Relaxed structures: LaNO4

Films of LaNO4 with (110) faces were cut to different thicknesses. Each has the bulk's composition, and bare surfaces. Indices refer to the conventional cell of the ordered crystal (I41/amd). The in-plane lattice was held at the bulk's, and all atoms relaxed.

The (110) surface of LaNO4 (I41/amd), 5.0 Å film, relaxed in PBE (VASP):
12
Lattice="5.8517 0 0 -2.7358 5.1728 0 0 0 17.0916" pbc="T T F"
O 1.057 0.344 6.455
O 2.059 4.829 6.455
N 0 0 7.136
La 1.558 2.586 7.413
O -0.326 1.201 8.064
O 3.442 3.972 8.064
O 2.6 1.201 9.027
O 0.516 3.972 9.027
La -1.368 2.586 9.678
N 2.926 0 9.955
O 3.982 0.344 10.637
O -0.866 4.829 10.637

The (110) surface of LaNO4 (I41/amd), 7.5 Å film, relaxed in PBE (VASP):
18
Lattice="5.8517 0 0 -2.7358 5.1728 0 0 0 19.5979" pbc="T T F"
O 1.065 0.35 6.467
O 2.05 4.822 6.467
N 0 0 7.178
La 1.558 2.586 7.381
O -0.303 1.18 8.059
O 3.419 3.993 8.059
O 2.665 1.116 9.007
O 0.451 4.057 9.007
N 2.926 0 9.799
La -1.368 2.586 9.799
O 4.034 0.291 10.591
O -0.918 4.882 10.591
O 0.373 2.303 11.539
O 2.743 2.87 11.539
La 0 0 12.217
N 1.558 2.586 12.419
O 1.746 1.481 13.131
O 1.369 3.692 13.131

The (110) surface of LaNO4 (I41/amd), 10.0 Å film, relaxed in PBE (VASP):
24
Lattice="5.8517 0 0 -2.7358 5.1728 0 0 0 22.1042" pbc="T T F"
O 1.064 0.346 6.458
O 2.052 4.827 6.458
N 0 0 7.163
La 1.558 2.586 7.377
O -0.304 1.187 8.054
O 3.42 3.985 8.054
O 2.657 1.124 8.988
O 0.459 4.049 8.988
N 2.926 0 9.798
La -1.368 2.586 9.771
O 4.023 0.305 10.574
O -0.907 4.868 10.574
O 0.461 2.281 11.531
O 2.655 2.891 11.531
La 0 0 12.333
N 1.558 2.586 12.306
O 1.827 1.463 13.116
O 1.289 3.71 13.116
O 4.787 1.399 14.05
O -1.672 3.774 14.05
La 2.926 0 14.727
N -1.368 2.586 14.941
O 3.42 2.241 15.646
O -0.304 2.932 15.646
